Relaxed structures: CsAcTe2

In CsAcTe2, a fraction x of the Ac atoms was replaced by Y. Every composition used one cell of 16 atoms with 4 of these sites, and the atoms and the lattice relaxed.

CsAcTe2 (Cmcm), relaxed in r2SCAN (VASP):
{"group": "Cmcm", "cell": {"a": 4.9, "b": 8.484, "c": 17.957}, "sites": [["Ac", "4a", 0, 0, 0], ["Cs", "4c", 0, 0.3333, 0.25], ["Te", "8f", 0, 0.3333, 0.6013]]}

CsAcTe2 (Cmcm), relaxed in PBEsol (VASP):
{"group": "Cmcm", "cell": {"a": 4.824, "b": 8.349, "c": 17.606}, "sites": [["Ac", "4a", 0, 0, 0], ["Cs", "4c", 0, 0.3331, 0.25], ["Te", "8f", 0, 0.3334, 0.6024]]}

Cs4Ac3YTe8 (C2/m), relaxed in PBEsol (VASP):
{"group": "C2/m", "cell": {"a": 36.12, "b": 4.734, "c": 8.2, "beta": 103.08}, "sites": [["Ac", "2d", 0, 0.5, 0.5], ["Ac", "4i", 0.2496, 0, 0.2498], ["Cs", "4i", 0.1217, 0, 0.4537], ["Cs", "4i", 0.1241, 0.5, 0.959], ["Te", "4i", 0.0472, 0.5, 0.1973], ["Te", "4i", 0.0493, 0, 0.7342], ["Te", "4i", 0.1972, 0.5, 0.366], ["Te", "4i", 0.1976, 0, 0.8625], ["Y", "2a", 0, 0, 0]]}

Cs2AcYTe4 (Imm2), relaxed in PBEsol (VASP):
{"group": "Imm2", "cell": {"a": 4.643, "b": 35.122, "c": 8.056}, "sites": [["Ac", "4d", 0, 0.3745, 0.9998], ["Cs", "2a", 0, 0, 0.3312], ["Cs", "2b", 0, 0.5, 0.3367], ["Cs", "4d", 0, 0.2473, 0.6658], ["Te", "4d", 0, 0.0746, 0.6839], ["Te", "4d", 0, 0.1761, 0.3126], ["Te", "4d", 0, 0.3267, 0.3519], ["Te", "4d", 0, 0.4235, 0.6519], ["Y", "4d", 0, 0.1248, 0.0001]]}

Cs4AcY3Te8 (C2/m), relaxed in PBEsol (VASP):
{"group": "C2/m", "cell": {"a": 35.954, "b": 4.555, "c": 7.893, "beta": 102.63}, "sites": [["Ac", "2d", 0, 0.5, 0.5], ["Cs", "4i", 0.1255, 0, 0.458], ["Cs", "4i", 0.1285, 0.5, 0.9634], ["Te", "4i", 0.0496, 0.5, 0.1989], ["Te", "4i", 0.0522, 0, 0.7378], ["Te", "4i", 0.2029, 0.5, 0.3719], ["Te", "4i", 0.2034, 0, 0.8683], ["Y", "2a", 0, 0, 0], ["Y", "4i", 0.2497, 0, 0.25]]}

CsYTe2 (Cmcm), relaxed in r2SCAN (VASP):
{"group": "Cmcm", "cell": {"a": 4.544, "b": 7.86, "c": 17.818}, "sites": [["Cs", "4c", 0, 0.333, 0.25], ["Te", "8f", 0, 0.3334, 0.595], ["Y", "4a", 0, 0, 0]]}

CsYTe2 (Cmcm), relaxed in PBEsol (VASP):
{"group": "Cmcm", "cell": {"a": 4.47, "b": 7.723, "c": 17.511}, "sites": [["Cs", "4c", 0, 0.3328, 0.25], ["Te", "8f", 0, 0.3335, 0.5963], ["Y", "4a", 0, 0, 0]]}
